Cubic MgGeF6 from first principles

MgGeF6 was derived from MgTiF6 (Fm-3m) by replacing Ti by Ge.

The geometry is from r2SCAN (our DFT code, 500 eV cutoff) under symmetry constraints. Single-point runs followed with G0W0@r2SCAN (VASP). Values from PBEsol (our DFT code) follow a separate relaxation.

Computing times, on virtual CPUs of a shared AMD EPYC server
Method | k-points | One run
r2SCAN (our DFT code) | 6×6×6 | 8.4 s on 1 CPU
PBEsol (our DFT code) | 6×6×6 | 8.9 s on 1 CPU
SCAN (GPAW) | 6×6×6 | not given
HSE06 (VASP) | 3×3×3 | not given
RS-DDH+SOC (our DFT code) | 3×3×3 | 2.1 min on 1 CPU
G0W0@r2SCAN (VASP) | 3×3×3 | not given
evGW@r2SCAN (VASP) | 3×3×3 | not given
G0W0+BSE (VASP) | 4×4×4 | not given
One run is the wall time to compute the 8-atom cell from scratch, at fixed geometry with those k-points, plus any analysis of its bands, orbitals and charges, which differs between methods. One run of RS-DDH+SOC (our DFT code) leaves out the run for its permittivity. The time of a method with +BSE in its name includes its semilocal bands and screening, but not the run whose gap it borrows.

A machine-learned potential finds that this structure, once disturbed, distorts and gains at least 7 meV per atom. The G0W0@r2SCAN gap is rough, as its basis and k-mesh aren't fully converged.

data_MgGeF6
_symmetry_space_group_name_H-M 'Fm-3m'
_symmetry_Int_Tables_number 225
_cell_length_a 7.533
_cell_length_b 7.533
_cell_length_c 7.533
_cell_angle_alpha 90
_cell_angle_beta 90
_cell_angle_gamma 90
loop_
_atom_site_label
_atom_site_fract_x
_atom_site_fract_y
_atom_site_fract_z
F1 0 0 0.262
Mg1 0 0 0
Ge1 0 0 0.5

Mg has 6 F at 1.97 Å; Ge has 6 F at 1.79 Å.

Property | r2SCAN | G0W0@r2SCAN | PBEsol
Band gap (eV) | 6.87 | 11.17 | 5.61
Formation energy (eV/atom) | −3.126 | n/a | −2.890
Volume per atom (Å³) | 13.36 | n/a | 13.58
Mean static permittivity | 4.5 | n/a | 4.8
Bulk modulus (GPa) | n/a | n/a | 82
Harmonic-mean electron mass (m_e) | 0.597 | n/a | 0.588

In r2SCAN the gap is direct; the valence edge is mainly F p. evGW@r2SCAN tends to overestimate gaps. The self-consistent evGW@r2SCAN in the program VASP gives a band gap of 12.54 eV. mBJ in the program VASP has no result, as it failed a test of convergence. Excitons were added by the Bethe-Salpeter equation (G0W0+BSE, in VASP), on PBEsol bands moved rigidly to the gap of G0W0@r2SCAN. In tests, such excitons' binding energies lay up to 35% above those of published calculations. The ions are held still. In a polar crystal their screening weakens the real binding, at times severalfold if it is well under 1 eV. The equation's k-mesh and limited bands can put its refractive index 5% off, or 10% near the absorption edge. Too narrow a borrowed gap puts the excitons too low by as much, and an index too high. In G0W0+BSE, the lowest direct exciton's binding energy is 2.65 eV, the lowest bright exciton's energy is 9.43 eV and the mean refractive index at 589 nm is 1.35. The binding energy counts from the smallest direct gap, and that exciton is dark or weak.

A sample of this composition has been made, with a cell that fits R-3 (Schäfer et al., 2022).

At 0 K, r2SCAN finds it unstable, with imaginary vibration at the zone centre (down to 60i cm⁻¹).